Relaxed structures: NiCu2Zn3

Films of NiCu2Zn3 with (110) faces were cut to different thicknesses. Each has the bulk's composition, and bare surfaces. The in-plane lattice was held at the bulk's, and all atoms relaxed.

NiCu2Zn3 (P4/mmm), relaxed in LDA (SIESTA):
{"group": "P4/mmm", "cell": {"a": 2.6, "c": 10.176}, "sites": [["Cu", "2g", 0, 0, 0.3302], ["Ni", "1a", 0, 0, 0], ["Zn", "1d", 0.5, 0.5, 0.5], ["Zn", "2h", 0.5, 0.5, 0.1594]]}

The (110) surface of NiCu2Zn3 (P4/mmm), 3.7 Å film, relaxed in r2SCAN (VASP):
12
Lattice="10.3224 0 0 0 3.7701 0 0 0 14.8709" pbc="T T F"
Zn 1.604 0 6.356
Zn 8.718 0 6.356
Zn 5.161 0 6.491
Cu 3.333 1.885 6.623
Cu 6.99 1.885 6.623
Ni 0 1.885 6.664
Ni 0 0 8.207
Cu 3.333 0 8.248
Cu 6.99 0 8.248
Zn 5.161 1.885 8.38
Zn 1.604 1.885 8.515
Zn 8.718 1.885 8.515

The (110) surface of NiCu2Zn3 (P4/mmm), 3.7 Å film, relaxed in PBEsol (VASP):
12
Lattice="10.3675 0 0 0 3.7408 0 0 0 14.8709" pbc="T T F"
Zn 1.618 0 6.36
Zn 8.75 0 6.36
Zn 5.184 0 6.488
Cu 3.358 1.87 6.625
Cu 7.009 1.87 6.625
Ni 0 1.87 6.674
Ni 0 0 8.197
Cu 3.358 0 8.246
Cu 7.009 0 8.246
Zn 5.184 1.87 8.383
Zn 1.618 1.87 8.511
Zn 8.75 1.87 8.511

The (110) surface of NiCu2Zn3 (P4/mmm), 3.7 Å film, relaxed in LDA (SIESTA):
12
Lattice="10.1746 0 0 0 3.6768 0 0 0 14.8709" pbc="T T F"
Zn 1.58 0 6.384
Zn 8.594 0 6.384
Zn 5.087 0 6.506
Cu 3.293 1.838 6.621
Cu 6.881 1.838 6.621
Ni 0 1.838 6.665
Ni 0 0 8.206
Cu 3.293 0 8.25
Cu 6.881 0 8.25
Zn 5.087 1.838 8.365
Zn 1.58 1.838 8.487
Zn 8.594 1.838 8.487

The (110) surface of NiCu2Zn3 (P4/mmm), 5.6 Å film, relaxed in r2SCAN (VASP):
18
Lattice="10.3224 0 0 0 3.7701 0 0 0 16.7417" pbc="T T F"
Zn 1.599 0 6.415
Zn 8.724 0 6.415
Zn 5.161 0 6.457
Ni 0 1.885 6.621
Cu 3.388 1.885 6.608
Cu 6.934 1.885 6.608
Ni 0 0 8.371
Cu 3.384 0 8.371
Cu 6.939 0 8.371
Zn 1.637 1.885 8.371
Zn 5.161 1.885 8.371
Zn 8.686 1.885 8.371
Ni 0 1.885 10.121
Cu 3.388 1.885 10.134
Cu 6.934 1.885 10.134
Zn 1.599 0 10.326
Zn 5.161 0 10.285
Zn 8.724 0 10.326

The (110) surface of NiCu2Zn3 (P4/mmm), 5.6 Å film, relaxed in PBEsol (VASP):
18
Lattice="10.3675 0 0 0 3.7408 0 0 0 16.7417" pbc="T T F"
Zn 1.61 0 6.423
Zn 8.758 0 6.423
Zn 5.184 0 6.462
Ni 0 1.87 6.643
Cu 3.41 1.87 6.617
Cu 6.958 1.87 6.617
Ni 0 0 8.371
Cu 3.406 0 8.371
Cu 6.961 0 8.371
Zn 1.656 1.87 8.371
Zn 5.184 1.87 8.371
Zn 8.712 1.87 8.371
Ni 0 1.87 10.099
Cu 3.41 1.87 10.125
Cu 6.958 1.87 10.125
Zn 1.61 0 10.319
Zn 5.184 0 10.279
Zn 8.758 0 10.319

The (110) surface of NiCu2Zn3 (P4/mmm), 5.6 Å film, relaxed in LDA (SIESTA):
18
Lattice="10.1746 0 0 0 3.6768 0 0 0 16.7417" pbc="T T F"
Zn 1.585 0 6.458
Zn 5.087 0 6.514
Zn 8.59 0 6.458
Ni 0 1.838 6.648
Cu 3.338 1.838 6.634
Cu 6.837 1.838 6.634
Ni 0 0 8.371
Cu 3.333 0 8.371
Cu 6.841 0 8.371
Zn 1.616 1.838 8.371
Zn 5.087 1.838 8.371
Zn 8.559 1.838 8.371
Ni 0 1.838 10.094
Cu 3.338 1.838 10.107
Cu 6.837 1.838 10.107
Zn 5.087 0 10.228
Zn 1.585 0 10.283
Zn 8.59 0 10.283

The (110) surface of NiCu2Zn3 (P4/mmm), 7.5 Å film, relaxed in r2SCAN (VASP):
24
Lattice="10.3224 0 0 0 3.7701 0 0 0 18.6126" pbc="T T F"
Zn 1.614 0 6.424
Zn 8.708 0 6.424
Zn 5.161 0 6.469
Ni 0 1.885 6.607
Cu 3.381 1.885 6.606
Cu 6.941 1.885 6.606
Ni 0 0 8.367
Cu 3.396 0 8.38
Cu 6.927 0 8.38
Zn 1.63 1.885 8.376
Zn 5.161 1.885 8.361
Zn 8.692 1.885 8.376
Zn 1.63 0 10.236
Zn 8.692 0 10.236
Ni 0 1.885 10.246
Cu 3.396 1.885 10.232
Cu 6.927 1.885 10.232
Zn 5.161 0 10.252
Ni 0 0 12.006
Cu 3.381 0 12.006
Cu 6.941 0 12.006
Zn 5.161 1.885 12.144
Zn 1.614 1.885 12.188
Zn 8.708 1.885 12.188

The (110) surface of NiCu2Zn3 (P4/mmm), 7.5 Å film, relaxed in PBEsol (VASP):
24
Lattice="10.3675 0 0 0 3.7408 0 0 0 18.6126" pbc="T T F"
Zn 1.627 0 6.441
Zn 8.741 0 6.441
Zn 5.184 0 6.474
Ni 0 1.87 6.63
Cu 3.402 1.87 6.624
Cu 6.966 1.87 6.624
Ni 0 0 8.373
Cu 3.414 0 8.39
Cu 6.953 0 8.39
Zn 1.642 1.87 8.383
Zn 5.184 1.87 8.368
Zn 8.726 1.87 8.383
Zn 1.642 0 10.23
Zn 5.184 0 10.245
Zn 8.726 0 10.23
Ni 0 1.87 10.239
Cu 3.414 1.87 10.222
Cu 6.953 1.87 10.222
Ni 0 0 11.982
Cu 3.402 0 11.988
Cu 6.966 0 11.988
Zn 5.184 1.87 12.138
Zn 1.627 1.87 12.171
Zn 8.741 1.87 12.171

The (110) surface of NiCu2Zn3 (P4/mmm), 7.5 Å film, relaxed in LDA (SIESTA):
24
Lattice="10.1746 0 0 0 3.6768 0 0 0 18.6126" pbc="T T F"
Zn 1.6 0 6.496
Zn 8.575 0 6.496
Zn 5.087 0 6.557
Ni 0 1.838 6.657
Cu 3.339 1.838 6.659
Cu 6.836 1.838 6.659
Ni 0 0 8.391
Cu 3.342 0 8.407
Cu 6.832 0 8.407
Zn 1.613 1.838 8.397
Zn 5.087 1.838 8.396
Zn 8.562 1.838 8.397
Zn 1.613 0 10.216
Zn 5.087 0 10.217
Zn 8.562 0 10.216
Ni 0 1.838 10.222
Cu 3.342 1.838 10.205
Cu 6.832 1.838 10.205
Ni 0 0 11.955
Cu 3.339 0 11.954
Cu 6.836 0 11.954
Zn 1.6 1.838 12.116
Zn 5.087 1.838 12.055
Zn 8.575 1.838 12.116
